In8PAs3Sb4 (Pmm2)

The starting structure is that of InAs (F-43m), with 1/2 of the As replaced by Sb and 1/8 of the As replaced by P in one ordered arrangement.

Method
r2SCAN: meta-GGA DFT (our DFT code), gave the structure
PBEsol: plane-wave DFT (our DFT code), relaxed for itself
PET-OMat-S: machine-learned potential, relaxed for itself

Computing times, on virtual CPUs of a shared AMD EPYC server
Method | k-points | One run
r2SCAN (our DFT code) | 6×6×1 | 71 s on 2 CPUs
r2SCAN (VASP) | 6×6×1 | not given
PBEsol (our DFT code) | 6×6×1 | 71 s on 1 CPU
LAK (VASP) | 6×6×1 | not given
HSE06 (our DFT code) | 3×3×1 | 71 s on 2 CPUs
HSE06 (VASP) | 3×3×1 | not given
PET-OMat-S | n/a | under 1 s on 1 CPU
One run is the wall time to compute the 16-atom cell from scratch, at fixed geometry with those k-points, plus any analysis of its bands, orbitals and charges, which differs between methods. Semilocal runs correct the energies, forces and stresses of HSE06 (our DFT code) and HSE06 (VASP) for a coarse k-mesh, and a single run's time leaves them out.

The formation energy's elemental references include orthorhombic P. The hardness isn't simulated, but is estimated as 0.151 times the shear modulus, by Teter's empirical rule. In tests on known covalent crystals, that was typically within 20% of the measured hardness, and at times 50% off. It leaves out the hardening of real samples by alloying, dopants and other defects.

Structure
The crystal is orthorhombic (Pmm2). Its primitive cell in extended XYZ format, in Å:
16
Lattice="4.4681 0 0 0 4.4669 0 0 0 25.161" pbc="T T T"
P 0 0 6.639
As 2.234 2.233 15.353
As 0 0 12.41
As 2.234 2.233 9.473
In 0 2.233 23.628
In 2.234 0 20.224
In 0 2.233 16.827
In 2.234 0 13.877
In 0 2.233 10.94
In 2.234 0 8.011
In 0 2.233 5.263
In 2.234 0 1.871
Sb 0 0 0.168
Sb 2.234 2.233 21.929
Sb 0 0 18.531
Sb 2.234 2.233 3.563

Stability
At 0 K, PBEsol finds no imaginary vibration at the zone centre.

Properties
Property | Method and value
Formation energy (eV/atom) | r2SCAN gives −0.288, PBEsol gives −0.111, PET-OMat-S gives −0.152
Bulk modulus (GPa) | PBEsol gives 50, PET-OMat-S gives 43
Vickers hardness estimate (GPa) | PBEsol gives 3.4, PET-OMat-S gives 3.3
Shear modulus (GPa) | PBEsol gives 23, PET-OMat-S gives 22